Relaxed structures: TiSe2

In TiSe2 at 3 GPa, every Ti atom was replaced by V, Zr or Sn. Each began in the structure of TiSe2, and the atoms and the lattice relaxed at 3 GPa within its symmetry.

TiSe2 (P-3m1), at 3 GPa, relaxed in LDA (SIESTA):
{"group": "P-3m1", "cell": {"a": 3.43, "c": 5.697}, "sites": [["Se", "2d", "1/3", "2/3", 0.2723], ["Ti", "1a", 0, 0, 0]]}

VSe2 (P-3m1), at 3 GPa, relaxed in r2SCAN+D3(BJ) (VASP):
{"group": "P-3m1", "cell": {"a": 3.292, "c": 5.921}, "sites": [["Se", "2d", "1/3", "2/3", 0.2617], ["V", "1a", 0, 0, 0]]}

VSe2 (P-3m1), at 3 GPa, relaxed in rev-vdW-DF2 (VASP):
{"group": "P-3m1", "cell": {"a": 3.29, "c": 5.889}, "sites": [["Se", "2d", "1/3", "2/3", 0.2667], ["V", "1a", 0, 0, 0]]}

VSe2 (P-3m1), at 3 GPa, relaxed in LDA (SIESTA):
{"group": "P-3m1", "cell": {"a": 3.26, "c": 5.789}, "sites": [["Se", "2d", "1/3", "2/3", 0.2711], ["V", "1a", 0, 0, 0]]}

ZrSe2 (P-3m1), at 3 GPa, relaxed in r2SCAN+D3(BJ) (VASP):
{"group": "P-3m1", "cell": {"a": 3.729, "c": 5.908}, "sites": [["Se", "2d", "1/3", "2/3", 0.2668], ["Zr", "1a", 0, 0, 0]]}

ZrSe2 (P-3m1), at 3 GPa, relaxed in rev-vdW-DF2 (VASP):
{"group": "P-3m1", "cell": {"a": 3.702, "c": 5.895}, "sites": [["Se", "2d", "1/3", "2/3", 0.2729], ["Zr", "1a", 0, 0, 0]]}

ZrSe2 (P-3m1), at 3 GPa, relaxed in LDA (SIESTA):
{"group": "P-3m1", "cell": {"a": 3.66, "c": 5.782}, "sites": [["Se", "2d", "1/3", "2/3", 0.2763], ["Zr", "1a", 0, 0, 0]]}

SnSe2 (P-3m1), at 3 GPa, relaxed in r2SCAN+D3(BJ) (VASP):
{"group": "P-3m1", "cell": {"a": 3.783, "c": 5.872}, "sites": [["Se", "2d", "1/3", "2/3", 0.2677], ["Sn", "1a", 0, 0, 0]]}

SnSe2 (P-3m1), at 3 GPa, relaxed in rev-vdW-DF2 (VASP):
{"group": "P-3m1", "cell": {"a": 3.827, "c": 5.743}, "sites": [["Se", "2d", "1/3", "2/3", 0.278], ["Sn", "1a", 0, 0, 0]]}

SnSe2 (P-3m1), at 3 GPa, relaxed in LDA (SIESTA):
{"group": "P-3m1", "cell": {"a": 3.823, "c": 5.547}, "sites": [["Se", "2d", "1/3", "2/3", 0.286], ["Sn", "1a", 0, 0, 0]]}
